Relaxed structures: Ti2HfCN2

In Ti2HfCN2, every Hf atom was replaced by V, Nb or Mo. Each began in the structure of Ti2HfCN2, and the atoms and the lattice relaxed within its symmetry.

Ti2MoCN2 (P3m1), unstable to distortion according to a learned potential, relaxed in r2SCAN:
{"group": "P3m1", "cell": {"a": 3.016, "c": 7.494}, "sites": [["C", "1a", 0, 0, 0.5044], ["Mo", "1c", "2/3", "1/3", 0.3422], ["N", "1b", "1/3", "2/3", 0.1509], ["N", "1c", "2/3", "1/3", 0.8355], ["Ti", "1a", 0, 0, 0.001], ["Ti", "1b", "1/3", "2/3", 0.6659]]}

Ti2MoCN2 (P3m1), held on the lattice of Ti2HfCN2, relaxed in PBEsol:
{"group": "P3m1", "cell": {"a": 3.081, "c": 7.493}, "sites": [["C", "1a", 0, 0, 0.502], ["Mo", "1c", "2/3", "1/3", 0.3417], ["N", "1b", "1/3", "2/3", 0.1527], ["N", "1c", "2/3", "1/3", 0.8357], ["Ti", "1a", 0, 0, 0.0023], ["Ti", "1b", "1/3", "2/3", 0.6655]]}

Ti2MoCN2 (P3m1), held on the lattice of Ti2HfCN2, relaxed in r2SCAN:
{"group": "P3m1", "cell": {"a": 3.102, "c": 7.543}, "sites": [["C", "1a", 0, 0, 0.5026], ["Mo", "1c", "2/3", "1/3", 0.3455], ["N", "1b", "1/3", "2/3", 0.149], ["N", "1c", "2/3", "1/3", 0.836], ["Ti", "1a", 0, 0, 0.0031], ["Ti", "1b", "1/3", "2/3", 0.6637]]}
